Crystal record: Na2RbBiI6 (Fm-3m)

Na2RbBiI6 was derived from Cs2RbBiI6 (Fm-3m) by replacing Cs by Na.

PBEsol: plane-wave DFT (GPAW), gave the structure
PBE0: hybrid DFT (VASP), at the PBEsol geometry
SevenNet-0: machine-learned potential, relaxed for itself
r2SCAN: meta-GGA DFT (VASP), at the PBEsol geometry

Computing times, on virtual CPUs of a shared server
Method | k-points | One run
PBEsol (GPAW) | 4×4×4 | 1.9 min on 2 CPUs
r2SCAN (VASP) | 4×4×4 | not given
PBE0 (VASP) | 2×2×2 | not given
SevenNet-0 | n/a | under 1 s on 1 CPU
One run is the wall time to compute the 10-atom cell from scratch, at fixed geometry with those k-points, plus any analysis of its bands, orbitals and charges, which differs between methods.

A machine-learned potential finds that this structure, once disturbed, distorts and gains at least 201 meV per atom. Spin-orbit coupling is left out of the properties listed below, though the crystal holds Bi and I. The formation energy's elemental references include the I2 molecule.

data_Na2RbBiI6
_symmetry_space_group_name_H-M 'Fm-3m'
_symmetry_Int_Tables_number 225
_cell_length_a 12.765
_cell_length_b 12.765
_cell_length_c 12.765
_cell_angle_alpha 90
_cell_angle_beta 90
_cell_angle_gamma 90
loop_
_atom_site_label
_atom_site_fract_x
_atom_site_fract_y
_atom_site_fract_z
Rb1 0 0 0.5
I1 0 0 0.2372
Na1 0.25 0.25 0.25
Bi1 0 0 0

Rb has 6 I at 3.35 Å; Bi has 6 I at 3.03 Å.

Property | Method and value
Band gap (eV) | PBEsol gives 2.47, PBE0 gives 3.95, r2SCAN gives 3.12
Formation energy (eV/atom) | PBEsol gives −0.935, SevenNet-0 gives −0.886
Volume per atom (Å³) | PBEsol gives 52.00, SevenNet-0 gives 53.01
Bulk modulus (GPa) | SevenNet-0 gives 21
Harmonic-mean electron mass (m_e) | PBEsol gives 0.476
Highest TO phonon at Γ (cm⁻¹) | PBEsol gives 129, SevenNet-0 gives 128

In PBEsol the gap is direct; the valence edge is mainly I p; the conduction edge is mainly Na s and I s.

At 0 K, PBEsol finds it unstable, with imaginary vibration at the zone centre (down to 77i cm⁻¹).